Relaxed structures: HgS

The amount of Cl in HgS was varied, by putting it in place of one S atom in cells of 54, 32 and 16 atoms. In each cell the atoms and the lattice relaxed.

HgS (F-43m), relaxed in SOGGA (VASP):
{"group": "F-43m", "cell": {"a": 5.862}, "sites": [["Hg", "4a", 0, 0, 0], ["S", "4c", 0.25, 0.25, 0.25]]}

HgS (F-43m), relaxed in r2SCAN+SOC (our DFT code):
{"group": "F-43m", "cell": {"a": 5.906}, "sites": [["Hg", "4a", 0, 0, 0], ["S", "4c", 0.25, 0.25, 0.25]]}

Cl substituting for S in HgS (F-43m), 3.7% Cl, relaxed in r2SCAN (our DFT code):
{"group": "F-43m", "cell": {"a": 17.853}, "sites": [["Cl", "4d", 0.25, 0.25, 0.75], ["Hg", "4a", 0, 0, 0], ["Hg", "16e", 0.1558, 0.1558, 0.6558], ["Hg", "16e", 0.1657, 0.1657, 0.3343], ["Hg", "24f", 0, 0, 0.3328], ["Hg", "48h", 0.0024, 0.1674, 0.1674], ["S", "16e", 0.0829, 0.0829, 0.4171], ["S", "16e", 0.0832, 0.0832, 0.0832], ["S", "24g", 0.0845, 0.25, 0.25], ["S", "48h", 0.0829, 0.0829, 0.7518]]}

Cl substituting for S in HgS (F-43m), 3.7% Cl, relaxed in PBEsol (our DFT code):
{"group": "F-43m", "cell": {"a": 17.692}, "sites": [["Cl", "4d", 0.25, 0.25, 0.75], ["Hg", "4a", 0, 0, 0], ["Hg", "16e", 0.1563, 0.1563, 0.6563], ["Hg", "16e", 0.1659, 0.1659, 0.3341], ["Hg", "24f", 0, 0, 0.3331], ["Hg", "48h", 0.0022, 0.1673, 0.1673], ["S", "16e", 0.083, 0.083, 0.4169], ["S", "16e", 0.0832, 0.0832, 0.0832], ["S", "24g", 0.0844, 0.25, 0.25], ["S", "48h", 0.0828, 0.0828, 0.7518]]}

Cl substituting for S in HgS (F-43m), 3.7% Cl, relaxed in r2SCAN+SOC (our DFT code):
{"group": "F-43m", "cell": {"a": 17.787}, "sites": [["Cl", "4d", 0.25, 0.25, 0.75], ["Hg", "4a", 0, 0, 0], ["Hg", "16e", 0.1556, 0.1556, 0.6556], ["Hg", "16e", 0.1658, 0.1658, 0.3342], ["Hg", "24f", 0, 0, 0.3328], ["Hg", "48h", 0.0024, 0.1673, 0.1673], ["S", "16e", 0.083, 0.083, 0.417], ["S", "16e", 0.0832, 0.0832, 0.0832], ["S", "24g", 0.0845, 0.25, 0.25], ["S", "48h", 0.0829, 0.0829, 0.7518]]}

Cl substituting for S in HgS (F-43m), 3.7% Cl, relaxed in HSE06 (VASP):
{"group": "F-43m", "cell": {"a": 17.848}, "sites": [["Cl", "4d", 0.25, 0.25, 0.75], ["Hg", "4a", 0, 0, 0], ["Hg", "16e", 0.1557, 0.1557, 0.6557], ["Hg", "16e", 0.1659, 0.1659, 0.3341], ["Hg", "24f", 0, 0, 0.333], ["Hg", "48h", 0.0024, 0.1674, 0.1674], ["S", "16e", 0.083, 0.083, 0.417], ["S", "16e", 0.0832, 0.0832, 0.0832], ["S", "24g", 0.0843, 0.25, 0.25], ["S", "48h", 0.0829, 0.0829, 0.7515]]}

Cl substituting for S in HgS (F-43m), 6.25% Cl, relaxed in r2SCAN (our DFT code):
{"group": "I-43m", "cell": {"a": 11.933}, "sites": [["Cl", "2a", 0, 0, 0], ["Hg", "8c", 0.1405, 0.1405, 0.1405], ["Hg", "24g", 0.1227, 0.3756, 0.3756], ["S", "6b", 0, 0, 0.5], ["S", "24g", 0.0026, 0.2505, 0.7495]]}

Cl substituting for S in HgS (F-43m), 6.25% Cl, relaxed in PBEsol (our DFT code):
{"group": "I-43m", "cell": {"a": 11.822}, "sites": [["Cl", "2a", 0, 0, 0], ["Hg", "8c", 0.1396, 0.1396, 0.1396], ["Hg", "24g", 0.1227, 0.3754, 0.3754], ["S", "6b", 0, 0, 0.5], ["S", "24g", 0.0027, 0.2505, 0.7495]]}

Cl substituting for S in HgS (F-43m), 6.25% Cl, relaxed in SOGGA (VASP):
{"group": "I-43m", "cell": {"a": 11.793}, "sites": [["Cl", "2a", 0, 0, 0], ["Hg", "8c", 0.1396, 0.1396, 0.1396], ["Hg", "24g", 0.1223, 0.3752, 0.3752], ["S", "6b", 0, 0, 0.5], ["S", "24g", 0.003, 0.2504, 0.7496]]}

Cl substituting for S in HgS (F-43m), 6.25% Cl, relaxed in r2SCAN+SOC (our DFT code):
{"group": "I-43m", "cell": {"a": 11.888}, "sites": [["Cl", "2a", 0, 0, 0], ["Hg", "8c", 0.1408, 0.1408, 0.1408], ["Hg", "24g", 0.1228, 0.3757, 0.3757], ["S", "6b", 0, 0, 0.5], ["S", "24g", 0.0025, 0.2505, 0.7495]]}

Cl substituting for S in HgS (F-43m), 6.25% Cl, relaxed in HSE06 (VASP):
{"group": "I-43m", "cell": {"a": 11.948}, "sites": [["Cl", "2a", 0, 0, 0], ["Hg", "8c", 0.1407, 0.1407, 0.1407], ["Hg", "24g", 0.1236, 0.3761, 0.3761], ["S", "6b", 0, 0, 0.5], ["S", "24g", 0.0018, 0.2508, 0.7492]]}

Cl substituting for S in HgS (F-43m), 12.5% Cl, relaxed in r2SCAN (our DFT code):
{"group": "F-43m", "cell": {"a": 12.008}, "sites": [["Cl", "4d", 0.25, 0.25, 0.75], ["Hg", "16e", 0.1117, 0.1117, 0.6117], ["Hg", "16e", 0.1272, 0.1272, 0.1272], ["S", "4c", 0.25, 0.25, 0.25], ["S", "24f", 0, 0, 0.2464]]}

Cl substituting for S in HgS (F-43m), 12.5% Cl, relaxed in PBEsol (our DFT code):
{"group": "F-43m", "cell": {"a": 11.892}, "sites": [["Cl", "4d", 0.25, 0.25, 0.75], ["Hg", "16e", 0.1124, 0.1124, 0.6124], ["Hg", "16e", 0.1271, 0.1271, 0.1271], ["S", "4c", 0.25, 0.25, 0.25], ["S", "24f", 0, 0, 0.2463]]}

Cl substituting for S in HgS (F-43m), 12.5% Cl, relaxed in SOGGA (VASP):
{"group": "F-43m", "cell": {"a": 11.865}, "sites": [["Cl", "4d", 0.25, 0.25, 0.75], ["Hg", "16e", 0.1122, 0.1122, 0.6122], ["Hg", "16e", 0.1271, 0.1271, 0.1271], ["S", "4c", 0.25, 0.25, 0.25], ["S", "24f", 0, 0, 0.2461]]}

Cl substituting for S in HgS (F-43m), 12.5% Cl, relaxed in WC (GPAW):
{"group": "F-43m", "cell": {"a": 11.94}, "sites": [["Cl", "4d", 0.25, 0.25, 0.75], ["Hg", "16e", 0.1128, 0.1128, 0.6128], ["Hg", "16e", 0.127, 0.127, 0.127], ["S", "4c", 0.25, 0.25, 0.25], ["S", "24f", 0, 0, 0.2463]]}

Cl substituting for S in HgS (F-43m), 12.5% Cl, relaxed in r2SCAN+SOC (our DFT code):
{"group": "F-43m", "cell": {"a": 11.963}, "sites": [["Cl", "4d", 0.25, 0.25, 0.75], ["Hg", "16e", 0.1116, 0.1116, 0.6116], ["Hg", "16e", 0.1272, 0.1272, 0.1272], ["S", "4c", 0.25, 0.25, 0.25], ["S", "24f", 0, 0, 0.2464]]}

Cl substituting for S in HgS (F-43m), 12.5% Cl, relaxed in HSE06 (VASP):
{"group": "F-43m", "cell": {"a": 12.027}, "sites": [["Cl", "4d", 0.25, 0.25, 0.75], ["Hg", "16e", 0.1119, 0.1119, 0.6119], ["Hg", "16e", 0.1271, 0.1271, 0.1271], ["S", "4c", 0.25, 0.25, 0.25], ["S", "24f", 0, 0, 0.247]]}
